Relaxed structures: InGaSeTe

One point defect at a time was put into a sheet of InGaSeTe: Se vacancy; In vacancy; Se-on-Te antisite. The perfect cell has 36 atoms. Its lattice was held, and the atoms relaxed.

A neutral Se vacancy in a sheet of InGaSeTe, 36-atom cell, relaxed in PBEsol:
35
Lattice="12.0291 0 0 -6.0146 10.4175 0 0 0 18.2212" pbc="T T F"
Se 3.961 0.013 6.548
Se 8.068 0.013 6.548
Se 1.992 3.424 6.548
Se 10.037 3.424 6.548
Se 6.015 3.473 6.497
Se 0 6.945 6.457
Se 4.045 6.98 6.548
Se 7.984 6.98 6.548
Ga 0 4.637 7.536
Ga -1.999 8.099 7.536
Ga 1.999 8.099 7.536
Ga 1.85 1.068 7.576
Ga 10.179 1.068 7.576
Ga 6.015 1.161 7.553
Ga 4.013 4.628 7.553
Ga 8.016 4.628 7.553
Ga 6.015 8.281 7.576
In 0 4.675 10.134
In -1.966 8.08 10.134
In 1.966 8.08 10.134
In 1.898 1.096 10.229
In 10.132 1.096 10.229
In 6.015 1.172 10.151
In 4.023 4.623 10.151
In 8.007 4.623 10.151
In 6.015 8.226 10.229
Te -1.993 3.476 11.658
Te 1.993 3.476 11.658
Te 6.015 3.473 11.708
Te 0 6.945 11.738
Te -4.001 6.954 11.658
Te 4.001 6.954 11.658
Te -2.008 10.406 11.658
Te 2.008 10.406 11.658
Te 0 0 11.965

A neutral Se-on-Te antisite in a sheet of InGaSeTe, 36-atom cell, relaxed in PBEsol:
36
Lattice="12.0291 0 0 -6.0146 10.4175 0 0 0 18.2212" pbc="T T F"
Se 0 0 6.492
Se 4.015 0.001 6.52
Se 8.014 0.001 6.52
Se -2.008 3.476 6.52
Se 2.008 3.476 6.52
Se 6.015 3.473 6.538
Se -4.008 6.94 6.52
Se 0 6.945 6.51
Se 4.008 6.94 6.52
Ga 1.999 1.154 7.566
Ga 6.015 1.155 7.594
Ga 10.03 1.154 7.566
Ga 0 4.632 7.573
Ga 4.008 4.631 7.594
Ga 8.021 4.631 7.594
Ga -2.003 8.101 7.573
Ga 2.003 8.101 7.573
Ga 6.015 8.109 7.566
In 1.967 1.136 10.167
In 10.062 1.136 10.167
In 6.015 1.154 10.2
In 0 4.639 10.175
In 4.007 4.632 10.2
In 8.022 4.632 10.2
In -1.997 8.098 10.175
In 1.997 8.098 10.175
In 6.015 8.146 10.167
Se 0 0 11.452
Te -1.987 3.449 11.71
Te 1.987 3.449 11.71
Te 6.015 3.473 11.731
Te 0 6.945 11.722
Te -4.021 6.973 11.71
Te 4.021 6.973 11.71
Te -2.035 10.414 11.71
Te 2.035 10.414 11.71
